Relaxed structures: SnGe7Se5Te3

In SnGe7Se5Te3, a fraction x of the Te atoms was replaced by S. Every composition used one cell of 16 atoms with 3 of these sites, and the atoms and the lattice relaxed.

SnGe7Se5Te3 (Pm), relaxed in rev-vdW-DF2 (VASP):
{"group": "Pm", "cell": {"a": 8.836, "b": 4.063, "c": 12.292, "beta": 110.86}, "sites": [["Ge", "1a", 0.0159, 0, 0.1404], ["Ge", "1a", 0.1024, 0, 0.6132], ["Ge", "1a", 0.6274, 0, 0.6346], ["Ge", "1b", 0.3733, 0.5, 0.3745], ["Ge", "1b", 0.5036, 0.5, 0.8723], ["Ge", "1b", 0.8769, 0.5, 0.3771], ["Ge", "1b", 0.9741, 0.5, 0.868], ["Se", "1a", 0.1727, 0, 0.3605], ["Se", "1a", 0.6771, 0, 0.361], ["Se", "1a", 0.6874, 0, 0.8582], ["Se", "1b", 0.8231, 0.5, 0.6455], ["Se", "1b", 0.8297, 0.5, 0.1558], ["Sn", "1a", 0.5312, 0, 0.119], ["Te", "1a", 0.1818, 0, 0.8517], ["Te", "1b", 0.2946, 0.5, 0.1347], ["Te", "1b", 0.3286, 0.5, 0.6336]]}
